Orthorhombic Cd2SnCuS4 from first principles

This crystal was built from Cd2SnZnO4 (Imm2; itself made from SnO by substitution) by replacing Zn by Cu, then replacing O by S.

How was it computed?
VASP relaxed the cell in r2SCAN+rVV10, with PBE PAW potentials (S, Cu, Cd, Sn_d), a 520 eV cutoff, Gaussian smearing of 0.1 eV. That geometry also served for the hybrid HSE06 (VASP). A copy was also relaxed with rev-vdW-DF2 (VASP).

Computing times, on virtual CPUs of a shared Intel Xeon server
Method | k-points | One run
r2SCAN+rVV10 (VASP) | 8×8×8 | not given
rev-vdW-DF2 (VASP) | 8×8×8 | not given
HSE06 (VASP) | 6×6×6 | not given
PBEsol+DMFT (w2dynamics) | 6×6×6 | 10 min on 8 CPUs
One run is the wall time to compute the 8-atom cell from scratch, at fixed geometry with those k-points, plus any analysis of its bands, orbitals and charges, which differs between methods. HSE06 (VASP) takes its exact exchange from every second k-point along each axis. DMFT's k-points and times are for primitive cells, which can have fewer atoms, and one run covers its bands and all the iterations of its loop.

The cell's proportions changed by 23% as it relaxed. A machine-learned potential finds that this structure, once disturbed, distorts and gains at least 224 meV per atom. The formation energy's elemental references include the S8 molecule. HSE06 tends to make a metal's bands too wide and its moments too large, so a GGA is often nearer to measurement. The density of states is a broadened average over interpolated bands, and can be 20% or more from the value at the Fermi level itself.

What does the calculation predict?
Property | r2SCAN+rVV10 | HSE06 | rev-vdW-DF2
Formation energy (eV/atom) | −0.301 | n/a | −0.268
Volume per atom (Å³) | 22.07 | n/a | 21.34
Density of states at E_F (states/eV per atom) | 0.26 | 0.19 | 0.33

It has no band gap in r2SCAN+rVV10. It has none in HSE06 either. Dynamical mean-field theory (PBEsol+DMFT in w2dynamics; U = 9.4 eV and J = 0.98 eV on Cu d; a static U of 3 eV on S p) describes the paramagnet at 600 K. Such results depend on U and J, and some true Mott insulators stay metals. The paramagnet is a Fermi liquid. It has a mass enhancement of 1.0 and no large unscreened d moment.

Where are the atoms?
The crystal is orthorhombic (Imm2). Its primitive cell in POSCAR format:
Cd2SnCuS4
1.0
-3.3949 3.4178 3.8034
3.3949 -3.4178 3.8034
3.3949 3.4178 -3.8034
S Cu Cd Sn
4 1 2 1
Direct
0.0409 0.5298 0.0244
0.5054 0.5298 0.4889
0.5054 0.0165 0.9756
0.0409 0.0165 0.5111
0.2971 0.7971 0.5
0.8659 0.3659 0.5
0.6479 0.6479 0
0.0964 0.0964 0